Relaxed structures: BeO

In BeO, a fraction x of the Be atoms was replaced by Zn. Every composition used one cell of 12 atoms with 6 of these sites, and the atoms and the lattice relaxed.

Be5ZnO6 (P31m), relaxed in r2SCAN:
{"group": "P31m", "cell": {"a": 4.824, "c": 4.493}, "sites": [["Be", "2b", "1/3", "2/3", 0.9964], ["Be", "3c", 0, 0.3471, 0.5036], ["O", "1a", 0, 0, 0.4317], ["O", "2b", "1/3", "2/3", 0.3692], ["O", "3c", 0, 0.3822, 0.8663], ["Zn", "1a", 0, 0, 0.9952]]}

Be5ZnO6 (P31m), relaxed in PBEsol:
{"group": "P31m", "cell": {"a": 4.823, "c": 4.498}, "sites": [["Be", "2b", "1/3", "2/3", 0.997], ["Be", "3c", 0, 0.3467, 0.5032], ["O", "1a", 0, 0, 0.4314], ["O", "2b", "1/3", "2/3", 0.3693], ["O", "3c", 0, 0.3817, 0.8661], ["Zn", "1a", 0, 0, 0.9962]]}

BeZn2O3 (Cmc21), relaxed in r2SCAN:
{"group": "Cmc2_1", "cell": {"a": 9.183, "b": 5.293, "c": 4.857}, "sites": [["Be", "4a", 0, 0.344, 0.9976], ["O", "4a", 0, 0.3785, 0.3399], ["O", "8b", 0.1469, 0.1863, 0.9031], ["Zn", "8b", 0.1598, 0.1759, 0.4951]]}

BeZn2O3 (Cmc21), relaxed in PBEsol:
{"group": "Cmc2_1", "cell": {"a": 9.165, "b": 5.287, "c": 4.865}, "sites": [["Be", "4a", 0, 0.3442, 0.9978], ["O", "4a", 0, 0.3782, 0.3396], ["O", "8b", 0.147, 0.1863, 0.9024], ["Zn", "8b", 0.1598, 0.1755, 0.4958]]}

BeZn5O6 (P31m), relaxed in r2SCAN:
{"group": "P31m", "cell": {"a": 5.434, "c": 5.07}, "sites": [["Be", "1a", 0, 0, 0.5003], ["O", "1a", 0, 0, 0.8241], ["O", "2b", "1/3", "2/3", 0.8861], ["O", "3c", 0, 0.7071, 0.3907], ["Zn", "2b", "1/3", "2/3", 0.4973], ["Zn", "3c", 0, 0.6817, 0.0016]]}

BeZn5O6 (P31m), relaxed in PBEsol:
{"group": "P31m", "cell": {"a": 5.425, "c": 5.075}, "sites": [["Be", "1a", 0, 0, 0.5001], ["O", "1a", 0, 0, 0.1761], ["O", "2b", "1/3", "2/3", 0.1145], ["O", "3c", 0, 0.7069, 0.6096], ["Zn", "2b", "1/3", "2/3", 0.5025], ["Zn", "3c", 0, 0.6817, 0.9977]]}
